Relaxed structures: WMoSe4

In WMoSe4, every Mo atom was replaced by V, Zr or Ta. Each began in the structure of WMoSe4, and the atoms and the lattice relaxed within its symmetry.

WVSe4 (Cmm2), relaxed in rev-vdW-DF2 (VASP):
{"group": "Cmm2", "cell": {"a": 3.323, "b": 12.817, "c": 5.738}, "sites": [["Se", "4e", 0, 0.1274, 0.6609], ["Se", "4e", 0, 0.373, 0.1739], ["V", "2b", 0, 0.5, 0.508], ["W", "2a", 0, 0, 0.9955]]}

WZrSe4 (Cmm2), relaxed in rev-vdW-DF2 (VASP):
{"group": "Cmm2", "cell": {"a": 3.462, "b": 13.065, "c": 6.06}, "sites": [["Se", "4e", 0, 0.1343, 0.6789], ["Se", "4e", 0, 0.375, 0.154], ["W", "2a", 0, 0, 0.9904], ["Zr", "2b", 0, 0.5, 0.517]]}

WTaSe4 (Cmm2), relaxed in rev-vdW-DF2 (VASP):
{"group": "Cmm2", "cell": {"a": 3.39, "b": 13.003, "c": 5.842}, "sites": [["Se", "4e", 0, 0.1313, 0.6701], ["Se", "4e", 0, 0.3731, 0.1646], ["Ta", "2b", 0, 0.5, 0.5091], ["W", "2a", 0, 0, 0.9945]]}

WVSe4 (Cmm2), held on the lattice of WMoSe4, relaxed in r2SCAN+rVV10 (VASP):
{"group": "Cmm2", "cell": {"a": 3.316, "b": 13.349, "c": 5.722}, "sites": [["Se", "4e", 0, 0.1224, 0.6608], ["Se", "4e", 0, 0.3794, 0.1738], ["V", "2b", 0, 0.5, 0.512], ["W", "2a", 0, 0, 0.9919]]}

WVSe4 (Cmm2), held on the lattice of WMoSe4, relaxed in rev-vdW-DF2 (VASP):
{"group": "Cmm2", "cell": {"a": 3.314, "b": 13.271, "c": 5.713}, "sites": [["Se", "4e", 0, 0.1238, 0.6609], ["Se", "4e", 0, 0.3765, 0.1738], ["V", "2b", 0, 0.5, 0.5082], ["W", "2a", 0, 0, 0.9956]]}
